Relaxed structures: AgIn

The crystal structure of AgIn was changed from P4/mmm to Cmmm, CsCl type or CuPt type. The composition was held, and the atoms and the lattice relaxed within each structure's symmetry.

AgIn (P4/mmm), started as P4/mmm, unstable to distortion according to a learned potential, relaxed in r2SCAN (VASP):
{"group": "P4/mmm", "cell": {"a": 3.086, "c": 4.292}, "sites": [["Ag", "1a", 0, 0, 0], ["In", "1d", 0.5, 0.5, 0.5]]}

AgIn (P4/mmm), started as P4/mmm, unstable to distortion according to a learned potential, relaxed in PBEsol (GPAW):
{"group": "P4/mmm", "cell": {"a": 3.081, "c": 4.137}, "sites": [["Ag", "1a", 0, 0, 0], ["In", "1d", 0.5, 0.5, 0.5]]}

AgIn (P4/mmm), started as P4/mmm, unstable to distortion according to a learned potential, relaxed in optB88-vdW (SIESTA):
{"group": "P4/mmm", "cell": {"a": 3.182, "c": 4.255}, "sites": [["Ag", "1a", 0, 0, 0], ["In", "1d", 0.5, 0.5, 0.5]]}

AgIn (P4/mmm), started as Cmmm, unstable to distortion according to a learned potential, relaxed in r2SCAN (VASP):
{"group": "P4/mmm", "cell": {"a": 3.097, "c": 4.262}, "sites": [["Ag", "1a", 0, 0, 0], ["In", "1d", 0.5, 0.5, 0.5]]}

AgIn (P4/mmm), started as Cmmm, unstable to distortion according to a learned potential, relaxed in optB88-vdW (SIESTA):
{"group": "P4/mmm", "cell": {"a": 3.166, "c": 4.299}, "sites": [["Ag", "1a", 0, 0, 0], ["In", "1d", 0.5, 0.5, 0.5]]}

AgIn (Pm-3m), unstable to distortion according to a learned potential, relaxed in r2SCAN (VASP):
{"group": "Pm-3m", "cell": {"a": 3.461}, "sites": [["Ag", "1a", 0, 0, 0], ["In", "1b", 0.5, 0.5, 0.5]]}

AgIn (Pm-3m), unstable to distortion according to a learned potential, relaxed in PBEsol (GPAW):
{"group": "Pm-3m", "cell": {"a": 3.414}, "sites": [["Ag", "1a", 0, 0, 0], ["In", "1b", 0.5, 0.5, 0.5]]}

AgIn (Pm-3m), unstable to distortion according to a learned potential, relaxed in optB88-vdW (SIESTA):
{"group": "Pm-3m", "cell": {"a": 3.527}, "sites": [["Ag", "1a", 0, 0, 0], ["In", "1b", 0.5, 0.5, 0.5]]}

AgIn (R-3m), unstable to distortion according to a learned potential, relaxed in r2SCAN (VASP):
{"group": "R-3m", "cell": {"a": 3.216, "c": 13.921}, "sites": [["Ag", "3b", 0, 0, 0.5], ["In", "3a", 0, 0, 0]]}

AgIn (R-3m), unstable to distortion according to a learned potential, relaxed in PBEsol (GPAW):
{"group": "R-3m", "cell": {"a": 3.169, "c": 13.724}, "sites": [["Ag", "3b", 0, 0, 0.5], ["In", "3a", 0, 0, 0]]}

AgIn (R-3m), unstable to distortion according to a learned potential, relaxed in optB88-vdW (SIESTA):
{"group": "R-3m", "cell": {"a": 3.265, "c": 14.134}, "sites": [["Ag", "3b", 0, 0, 0.5], ["In", "3a", 0, 0, 0]]}
